Crystal record: NaGaSSe (R3m)

This crystal was built from InGaSSe (R3m; itself made from InSe by substitution) by replacing In by Na.

How was it computed?
PBE+D3(BJ): plane-wave DFT (VASP), gave the structure

Computing times, on virtual CPUs of a shared server
Method | k-points | One run
PBE+D3(BJ) (VASP) | 10×10×10 | 2 min on 1 CPU
One run is the wall time to compute the 4-atom cell from scratch, at fixed geometry with those k-points, plus any analysis of its bands, orbitals and charges, which differs between methods.

A machine-learned potential finds that this structure, once disturbed, distorts and gains at least 518 meV per atom. The density of states is a broadened average over interpolated bands, and can be 20% or more from the value at the Fermi level itself. The formation energy's elemental references include the S8 molecule. The Fermi velocity is from interpolated bands, which at times puts it 10 to 20% too low.

What does the calculation predict?
Property | PBE+D3(BJ)
Formation energy (eV/atom) | −0.163
Volume per atom (Å³) | 23.49
Density of states at E_F (states/eV per atom) | 1.07
Mean Fermi velocity (10⁵ m/s) | 2.2

It has no band gap in PBE+D3(BJ), and the states at the Fermi level are mainly Se p and S p.

Where are the atoms?
data_NaGaSSe
_symmetry_space_group_name_H-M 'R3m'
_symmetry_Int_Tables_number 160
_cell_length_a 3.555
_cell_length_b 3.555
_cell_length_c 25.756
_cell_angle_alpha 90
_cell_angle_beta 90
_cell_angle_gamma 120
loop_
_atom_site_label
_atom_site_fract_x
_atom_site_fract_y
_atom_site_fract_z
S1 0 0 0.167
Ga1 0 0 0.8784
Se1 0 0 0.4037
Na1 0 0 0.9932